Relaxed structures from a DFT study of β-Ga2O3 (C2/m) with La on 8.33% of the Ga sites (3.2×10²¹ cm⁻³); periodic array of neutral dopants, site beside 6 O, at the undoped r2SCAN lattice

They can include metastable forms, forms that only their symmetry keeps from distorting, and reference structures, such as a clean host or a free molecule. Many lattices were held, and may come from another functional.

A doped cell (11 Ga, 1 La and 18 O atoms), relaxed in r2SCAN on the undoped crystal's lattice:
30
Lattice="-1.3886 0 5.6408 6.1282 4.5596 0.0024 -6.1282 4.5596 -0.0024" pbc="T T T"
O 1.898 3.04 0.28
O -4.069 4.556 0.289
O 2.059 6.083 0.291
Ga -2.184 1.582 1.003
Ga -2.184 4.497 1.003
O 0.091 7.599 1.269
O -0.285 1.458 1.421
O -0.285 4.622 1.421
La -2.136 7.599 1.448
Ga 0.62 3.04 1.638
Ga -5.217 4.609 1.71
Ga 0.911 6.03 1.712
O -2.554 3.04 2.17
O 3.296 4.97 2.397
O -2.832 5.669 2.394
O 1.267 3.04 3.388
O -5.041 4.536 3.496
O 1.087 6.103 3.499
Ga -2.092 3.04 3.935
O -1.235 7.599 4.015
Ga 4.009 4.682 4.067
Ga -2.119 5.957 4.065
O -1.056 1.568 4.289
O -1.056 4.512 4.289
Ga 0.832 1.536 4.59
Ga 0.832 4.543 4.59
Ga 0.734 7.599 4.615
O -3.392 3.04 5.266
O 2.684 4.68 5.304
O -3.444 5.959 5.302
